Relaxed structures: Sr4Hf3TiO12

One point defect at a time was put into Sr4Hf3TiO12: O vacancy (site 1 of 6); Sr vacancy (8-fold site). The perfect cell has 40 atoms. Its lattice was held, and the atoms relaxed.

Sr4Hf3TiO12 (P-1), relaxed in r2SCAN:
{"group": "P-1", "cell": {"a": 5.713, "b": 5.716, "c": 8.096, "alpha": 89.91, "beta": 89.97, "gamma": 89.94}, "sites": [["Hf", "1a", 0, 0, 0], ["Hf", "1b", 0, 0, 0.5], ["Hf", "1e", 0.5, 0.5, 0], ["O", "2i", 0.0592, 0.9874, 0.251], ["O", "2i", 0.2056, 0.7051, 0.9688], ["O", "2i", 0.2435, 0.7302, 0.5292], ["O", "2i", 0.2697, 0.243, 0.5269], ["O", "2i", 0.2951, 0.2055, 0.9717], ["O", "2i", 0.4457, 0.4935, 0.2579], ["Sr", "2i", 0.0019, 0.4833, 0.7425], ["Sr", "2i", 0.498, 0.9813, 0.7429], ["Ti", "1h", 0.5, 0.5, 0.5]]}

A neutral O vacancy (site 1 of 6) in Sr4Hf3TiO12 (P-1), 40-atom cell, relaxed in r2SCAN:
39
Lattice="5.7126 -5.7114 -0.0018 -5.7202 -5.715 0.0089 0.0009 -5.7138 -8.0929" pbc="T T T"
Hf 0.001 -5.707 -8.049
O 1.145 -15.433 -7.888
O -1.702 -10.261 -7.887
O 4.012 -10.271 -7.874
O 1.157 -9.724 -7.896
O 0.026 -11.719 -6.057
Sr -0.078 -14.287 -6.002
Sr -2.877 -11.437 -5.987
Sr 2.767 -11.425 -6.004
Sr -0.09 -8.605 -6.001
O -2.86 -8.3 -6.001
O 2.921 -8.302 -6.009
O -1.508 -9.992 -4.23
O 4.206 -9.992 -4.247
O -4.302 -9.931 -4.245
O 1.42 -9.921 -4.234
Ti -2.863 -8.574 -4.053
Ti 2.869 -8.586 -4.064
Hf 0.006 -5.715 -4.079
Hf -0.001 -11.435 -4.025
O -1.426 -7.207 -3.894
O 1.481 -7.129 -3.912
O 4.281 -7.205 -3.835
O -4.219 -7.137 -3.817
O -2.906 -8.838 -2.072
O 2.812 -8.828 -2.079
Sr 0.081 -8.572 -2.095
Sr -2.782 -5.718 -2.071
Sr 2.93 -5.705 -2.093
O -0.07 -5.403 -2.052
Sr 0.074 -2.856 -2.074
O -0.065 -11.12 -1.999
O -1.168 -7.406 -0.223
O 1.699 -6.86 -0.223
O -4.026 -6.859 -0.148
O -1.146 -1.695 -0.142
Hf -2.861 -8.572 0.008
Hf 2.847 -8.567 0.002
Hf -0.002 -5.714 -0.007

A neutral O vacancy (site 1 of 6) in Sr4Hf3TiO12 (P-1), 40-atom cell, relaxed in PBEsol:
39
Lattice="5.6922 -5.6843 0.0003 -5.7009 -5.689 0.0075 -0.002 -5.6868 -8.0565" pbc="T T T"
Hf -0.002 -5.679 -8.03
O 1.142 -15.368 -7.806
O -1.696 -10.214 -7.819
O 4 -10.22 -7.787
O 1.148 -9.68 -7.825
Sr -0.119 -14.236 -5.975
O 0.034 -11.712 -6.03
Sr -2.893 -11.375 -5.96
Sr 2.736 -11.369 -5.967
Sr -0.129 -8.573 -5.975
O -2.833 -8.224 -5.976
O 2.927 -8.22 -5.981
O 4.157 -9.981 -4.259
O -4.33 -9.848 -4.261
O -1.538 -9.981 -4.238
O 1.375 -9.839 -4.247
Hf -0.002 -11.385 -4.01
Ti -2.855 -8.537 -4.038
Ti 2.854 -8.548 -4.048
Hf 0.004 -5.685 -4.045
O -1.384 -7.209 -3.851
O 1.51 -7.058 -3.872
O 4.303 -7.208 -3.781
O -4.168 -7.066 -3.767
O -2.917 -8.84 -2.061
O 2.781 -8.826 -2.069
Sr 0.11 -8.521 -2.095
Sr -2.745 -5.701 -2.06
Sr 2.943 -5.691 -2.09
Sr 0.108 -2.835 -2.066
O -0.087 -11.022 -1.986
O -0.088 -5.337 -2.042
O -1.166 -7.372 -0.265
O 1.693 -6.829 -0.26
O -4.013 -6.827 -0.176
O -1.139 -1.69 -0.172
Hf 2.837 -8.529 0.001
Hf 0 -5.691 -0.003
Hf 2.849 -2.847 -0.001

A neutral Sr vacancy (8-fold site) in Sr4Hf3TiO12 (P-1), 40-atom cell, spin-polarized, relaxed in r2SCAN:
39
Lattice="5.7126 -5.7114 -0.0018 -5.7202 -5.715 0.0089 0.0009 -5.7138 -8.0929" pbc="T T T"
Hf 0.014 -11.452 -8.085
O -1.152 -7.439 -7.976
O 1.231 -15.518 -7.872
O -1.235 -13.045 -7.895
O 4.014 -10.269 -7.919
O -1.672 -10.234 -7.926
O 1.179 -9.68 -7.902
Sr -2.925 -11.44 -6.076
O 2.685 -8.466 -6.05
O 0.118 -5.974 -6.068
O 0.214 -11.541 -6.041
Sr 2.825 -11.419 -6.014
Sr -0.081 -8.585 -5.985
O -2.943 -8.367 -6.013
Sr -0.013 -14.267 -5.945
O -1.522 -9.989 -4.289
O 4.262 -9.966 -4.268
O -1.51 -12.917 -4.24
O -4.264 -9.974 -4.215
Hf -0.016 -11.373 -4.026
O 1.538 -10.025 -4.041
Ti -2.854 -8.569 -4.001
O -1.567 -7.123 -4.021
Hf -0.007 -5.752 -4.03
Ti 2.81 -8.563 -3.949
O -4.305 -7.216 -3.861
O 1.525 -7.155 -3.909
O -2.946 -8.834 -2.11
O 3.117 -8.662 -2.091
Sr 2.854 -5.698 -2.124
Sr -2.777 -5.64 -2.111
O -0.328 -11.583 -2.037
O -0.055 -5.392 -2.021
Sr 0.06 -2.793 -2.026
O -4.015 -6.875 -0.303
O 1.763 -6.802 -0.154
Hf -2.809 -8.565 -0.086
Hf -0.013 -11.399 -0.021
Hf 2.812 -8.55 -0.018

A neutral Sr vacancy (8-fold site) in Sr4Hf3TiO12 (P-1), 40-atom cell, spin-polarized, relaxed in PBEsol (doubtful):
39
Lattice="5.6922 -5.6843 0.0003 -5.7009 -5.689 0.0075 -0.002 -5.6868 -8.0565" pbc="T T T"
O 1.111 -9.637 -8.026
O -1.136 -7.425 -7.985
O 3.965 -10.246 -7.88
O 1.205 -15.431 -7.825
O -1.237 -12.995 -7.801
O -1.683 -10.192 -7.825
Sr -2.911 -11.434 -6.028
O 0.247 -11.438 -6.023
Sr 2.822 -11.382 -5.967
Sr -0.056 -8.576 -6.027
O 2.609 -8.444 -5.993
O -2.966 -8.319 -5.979
O 0.122 -5.974 -6.034
Sr 0.021 -14.18 -5.9
O -1.509 -9.925 -4.273
O 4.287 -9.882 -4.293
O -1.477 -12.821 -4.16
O -4.243 -9.946 -4.12
Hf -0.01 -11.308 -4.003
O 1.571 -10.005 -3.99
Ti -2.837 -8.526 -4.008
Ti 2.827 -8.52 -4.018
O -1.588 -7.063 -4.019
Hf 0 -5.74 -4.007
O -4.309 -7.193 -3.868
O 1.539 -7.103 -3.865
O -2.9 -8.722 -2.09
O 3.102 -8.668 -2.085
Sr -2.798 -5.628 -2.11
Sr 2.88 -5.646 -2.117
O -0.271 -11.486 -2.013
O -0.204 -5.409 -2.017
Sr 0.033 -2.799 -2.044
O -3.986 -6.82 -0.254
O 1.765 -6.757 -0.174
Hf -0.014 -11.348 -0.002
Hf -2.835 -8.533 -0.021
Hf 2.805 -8.51 -0.033
Hf 0.009 -5.721 -0.016
